Relaxed structures: MgGeSi2P4

In MgGeSi2P4, every Mg atom was replaced by Zn or Sn. Each began in the structure of MgGeSi2P4, and the atoms and the lattice relaxed within its symmetry.

MgGeSi2P4 (I-4), unstable to distortion according to a learned potential, relaxed in PBE (GPAW):
{"group": "I-4", "cell": {"a": 5.902, "c": 9.657}, "sites": [["Ge", "2c", 0, 0.5, 0.25], ["Mg", "2a", 0, 0, 0], ["P", "8g", 0.2088, 0.7508, 0.6261], ["Si", "2b", 0, 0, 0.5], ["Si", "2d", 0, 0.5, 0.75]]}
